Relaxed structures: Ti6ZnGa

In Ti6ZnGa, a fraction x of the Ga atoms was replaced by Al. Every composition used one cell of 16 atoms with 2 of these sites, and the atoms and the lattice relaxed.

Ti12Zn2AlGa (Fm-3), relaxed in PBEsol (VASP):
{"group": "Fm-3", "cell": {"a": 10.006}, "sites": [["Al", "4a", 0, 0, 0], ["Ga", "4b", 0, 0, 0.5], ["Ti", "48h", 0, 0.1258, 0.2509], ["Zn", "8c", 0.25, 0.25, 0.25]]}

Ti6ZnAl (Pm-3), relaxed in PBEsol (VASP):
{"group": "Pm-3", "cell": {"a": 5.017}, "sites": [["Al", "1b", 0.5, 0.5, 0.5], ["Ti", "6f", 0, 0.5, 0.2479], ["Zn", "1a", 0, 0, 0]]}
